Relaxed structures: HfMoSn2Se8

In HfMoSn2Se8, a fraction x of the Sn atoms was replaced by Zr. Every composition used one cell of 12 atoms with 2 of these sites, and the atoms and the lattice relaxed.

HfMoZrSnSe8 (P-1), relaxed in rev-vdW-DF2 (VASP):
{"group": "P-1", "cell": {"a": 7.065, "b": 7.116, "c": 7.437, "alpha": 105.13, "beta": 104.03, "gamma": 116.87}, "sites": [["Hf", "1g", 0, 0.5, 0.5], ["Mo", "1f", 0.5, 0, 0.5], ["Se", "2i", 0.0399, 0.8097, 0.822], ["Se", "2i", 0.0578, 0.8141, 0.3476], ["Se", "2i", 0.4657, 0.7051, 0.6591], ["Se", "2i", 0.474, 0.7154, 0.186], ["Sn", "1c", 0, 0.5, 0], ["Zr", "1d", 0.5, 0, 0]]}

HfMoZr2Se8 (C2/m), relaxed in rev-vdW-DF2 (VASP):
{"group": "C2/m", "cell": {"a": 12.292, "b": 7.271, "c": 8.789, "beta": 134.33}, "sites": [["Hf", "2d", 0, 0.5, 0.5], ["Mo", "2c", 0, 0, 0.5], ["Se", "4i", 0.2006, 0, 0.1696], ["Se", "4i", 0.2063, 0.5, 0.178], ["Se", "8j", 0.0517, 0.2435, 0.3404], ["Zr", "4e", 0.25, 0.25, 0]]}
